ZrPtS3Se (P3m1)

ZrPtS3Se was built from ZrMoS3Se (P3m1; itself made from MoS2 by substitution) by replacing Mo by Pt.

We optimised the atoms and lattice with plane-wave r2SCAN+D3(BJ) in VASP, keeping the symmetry. For comparison we relaxed it with PBE+D3(BJ) (VASP).

Computing times, on virtual CPUs of a shared server
Method | k-points | One run
r2SCAN+D3(BJ) (VASP) | 14×14×3 | not given
r2SCAN+D3(BJ) (GPAW) | 14×14×3 | 2.4 min on 8 CPUs
PBE+D3(BJ) (VASP) | 14×14×3 | not given
r2SCAN+rVV10 (VASP) | 14×14×3 | not given
One run is the wall time to compute the 6-atom cell from scratch, at fixed geometry with those k-points, plus any analysis of its bands, orbitals and charges, which differs between methods.

A machine-learned potential finds that this structure, once disturbed, distorts and gains at least 93 meV per atom. The density of states is a broadened average over interpolated bands, and can be 20% or more from the value at the Fermi level itself. The formation energy's elemental references include the S8 molecule.

Property | r2SCAN+D3(BJ) | PBE+D3(BJ)
Formation energy (eV/atom) | −0.692 | −0.602
Volume per atom (Å³) | 21.38 | 20.57
Density of states at E_F (states/eV per atom) | 0.50 | 0.59

It has no band gap in r2SCAN+D3(BJ), and the states at the Fermi level are mainly Zr d and S p. The tight-binding model GFN1-xTB has no result, as it relaxes the crystal to another structure.

Trigonal, P3m1 (No. 156), with a = 3.596 Å, c = 11.454 Å
S 1c (2/3, 1/3, 0.6433), 1c (2/3, 1/3, 0.8636), 1b (1/3, 2/3, 0.1107)
Se 1b (1/3, 2/3, 0.3936)
Zr 1c (2/3, 1/3, 0.2422)
Pt 1b (1/3, 2/3, 0.7466)